Trigonal Mo3IrRuAl3 from first principles

This crystal was derived from Mo3IrCuAl3 (P3m1; itself made from IrAl3 by substitution) by replacing Cu by Ru.

The geometry is from r2SCAN (our DFT code, 500 eV cutoff) under symmetry constraints. Values from PBEsol (our DFT code) follow a separate relaxation.

Computing times, on virtual CPUs of a shared AMD EPYC server
Method | k-points | One run
r2SCAN (our DFT code) | 10×10×5 | 96 s on 1 CPU
PBEsol (our DFT code) | 10×10×5 | 57 s on 1 CPU
r2SCAN+rVV10 (our DFT code) | 10×10×5 | 82 s on 2 CPUs
HSE06 (our DFT code) | 8×8×4 | 70 s on 4 CPUs
sX-LDA (VASP) | 8×8×4 | not given
One run is the wall time to compute the 8-atom cell from scratch, at fixed geometry with those k-points, plus any analysis of its bands, orbitals and charges, which differs between methods. sX-LDA (VASP) takes its exact exchange from every second k-point along each axis.

The resistivity is only the part that phonons cause in a perfect, ordered crystal, by the Boltzmann equation with harmonic phonons and no thermal expansion. In tests, half of 74 compounds measured 1.1 to 2 times r2SCAN's value, or 1.2 to 2.1 times PBEsol's, in part from their defects. A quarter measured more, carbides often several times as much, and a few about a third less than was computed. Spin-orbit coupling is left out, and can matter with Ir: in tests with Ta, W, Re, Ir and Pt, leaving it out put the resistivity 4 to 36% low. The mean over directions is the inverse of the mean conductivity, and is near a polycrystal's value.

{"space_group": "P3m1 (No. 156)", "abc_angstrom": [4.269, 4.269, 7.901], "angles": [90, 90, 120], "sites": [["Al", "1a", 0, 0, 0.1912], ["Al", "1a", 0, 0, 0.8048], ["Al", "1b", 0.3333, 0.6667, 0.6004], ["Ru", "1c", 0.6667, 0.3333, 0.7169], ["Mo", "1c", 0.6667, 0.3333, 0.0502], ["Mo", "1c", 0.6667, 0.3333, 0.4064], ["Mo", "1b", 0.3333, 0.6667, 0.9419], ["Ir", "1b", 0.3333, 0.6667, 0.2882]]}

Formation energy (eV/atom): r2SCAN gives −0.340, PBEsol gives −0.268
Volume per atom (Å³): r2SCAN gives 15.59, PBEsol gives 15.39
Resistivity from phonons at 300 K (mean over directions), in μΩ cm: r2SCAN gives 50.9, PBEsol gives 48.5
Bulk modulus (GPa): PBEsol gives 210

It has no band gap in r2SCAN, and the states at the Fermi level are mainly Mo d. It has none in HSE06 or sX-LDA either.

At 0 K, r2SCAN finds no imaginary vibration in a supercell of 256 atoms.